Computed properties of RbLi2InBr4Cl2 (P-1)

RbLi2InBr4Cl2 was derived from RbLi2InCl6 (R-3) by replacing 66.7% of the Cl by Br in an ordered pattern.

We optimised the atoms and lattice with plane-wave r2SCAN in our DFT code, keeping the symmetry. We then ran the hybrid HSE06 (VASP) on the result. For comparison we relaxed it with PBEsol (our DFT code).

Computing times, on virtual CPUs of a shared AMD EPYC server
Method | k-points | One run
r2SCAN (our DFT code) | 5×5×5 | 1.8 min on 1 CPU
PBEsol (our DFT code) | 5×5×5 | 60 s on 1 CPU
r2SCAN+D3(BJ)-ATM (our DFT code) | 5×5×5 | 64 s on 1 CPU
DD-r2SCANH (our DFT code) | 3×3×3 | 79 s on 2 CPUs
HSE06 (VASP) | 3×3×3 | not given
One run is the wall time to compute the 10-atom cell from scratch, at fixed geometry with those k-points, plus any analysis of its bands, orbitals and charges, which differs between methods. One run of DD-r2SCANH (our DFT code) leaves out the run for its permittivity.

The formation energy's elemental references include the Br2 molecule.

{"space_group": "P-1 (No. 2)", "abc_angstrom": [6.668, 6.696, 8.628], "angles": [72.78, 70.93, 60.15], "sites": [["Li", "2i", 0.1629, 0.1589, 0.49], ["Br", "2i", 0.2378, 0.5351, 0.3071], ["Br", "2i", 0.4365, 0.1323, 0.6945], ["Cl", "2i", 0.8783, 0.2107, 0.3341], ["Rb", "1a", 0, 0, 0], ["In", "1h", 0.5, 0.5, 0.5]]}

Band gap (eV): r2SCAN gives 3.74, HSE06 gives 4.41, PBEsol gives 3.16
Formation energy (eV/atom): r2SCAN gives −1.709, PBEsol gives −1.525
Volume per atom (Å³): r2SCAN gives 31.16, PBEsol gives 30.25
Mean static permittivity: r2SCAN gives 7.1, PBEsol gives 7.2
Bulk modulus (GPa): PBEsol gives 14

In r2SCAN the gap is nearly direct; the valence edge is mainly Br p; the conduction edge is mainly In s and Br p. The hybrid DD-r2SCANH in our DFT code disagrees on the band gap, giving 6.26 eV.

At 0 K, r2SCAN finds no imaginary vibration at the zone centre.